Relaxed structures: HfZr2N3

Films of HfZr2N3 with (10-10) faces were cut to different thicknesses. Each has the bulk's composition, and bare surfaces. Indices refer to the conventional cell of the ordered crystal (P-3m1). On the cubic axes of the simpler crystal in which Zr and Hf aren't told apart, (10-10) is of the type {211}. The in-plane lattice was held at the bulk's, and all atoms relaxed.

The (10-10) surface of HfZr2N3 (P-3m1), 5.5 Å film, relaxed in LDA (VASP):
12
Lattice="3.1855 0 0 0 7.8241 0 0 0 17.5978" pbc="T T F"
N 0 1.171 6.701
Zr 0 5.294 6.697
Hf 1.593 0.149 7.384
N 1.593 4.051 7.44
Zr 0 2.647 8.133
N 0 6.522 8.367
N 1.593 1.302 9.231
Zr 1.593 5.177 9.464
N 0 3.773 10.158
Hf 0 7.675 10.214
Zr 1.593 2.53 10.901
N 1.593 6.653 10.897

The (10-10) surface of HfZr2N3 (P-3m1), 8.3 Å film, relaxed in LDA (VASP):
18
Lattice="3.1855 0 0 0 7.8241 0 0 0 20.3566" pbc="T T F"
N 0 1.185 6.748
Zr 0 5.208 6.675
Hf 1.593 0.116 7.346
N 1.593 3.991 7.407
Zr 0 2.633 8.234
N 0 6.531 8.365
N 1.593 1.228 9.217
Zr 1.593 5.224 9.311
Hf 0 0 10.178
N 0 3.912 10.178
Zr 1.593 2.6 11.045
N 1.593 6.597 11.14
N 0 1.293 11.992
Zr 0 5.191 12.123
N 1.593 3.833 12.949
Hf 1.593 7.708 13.011
N 0 6.639 13.608
Zr 0 2.616 13.681

The (10-10) surface of HfZr2N3 (P-3m1), 11.0 Å film, relaxed in LDA (VASP):
24
Lattice="3.1855 0 0 0 7.8241 0 0 0 23.1153" pbc="T T F"
Zr 0 5.219 6.676
N 0 1.202 6.752
Hf 1.593 0.134 7.345
N 1.593 3.979 7.411
Zr 0 2.648 8.237
N 0 6.535 8.34
N 1.593 1.24 9.238
Zr 1.593 5.223 9.308
N 0 3.888 10.174
Hf 0 7.774 10.15
Zr 1.593 2.605 11.11
N 1.593 6.593 11.144
N 0 1.231 11.972
Zr 0 5.219 12.005
N 1.593 3.937 12.941
Hf 1.593 0.05 12.965
Zr 0 2.601 13.807
N 0 6.584 13.877
N 1.593 1.289 14.775
Zr 1.593 5.176 14.878
N 0 3.845 15.704
Hf 0 7.69 15.77
Zr 1.593 2.606 16.44
N 1.593 6.622 16.363
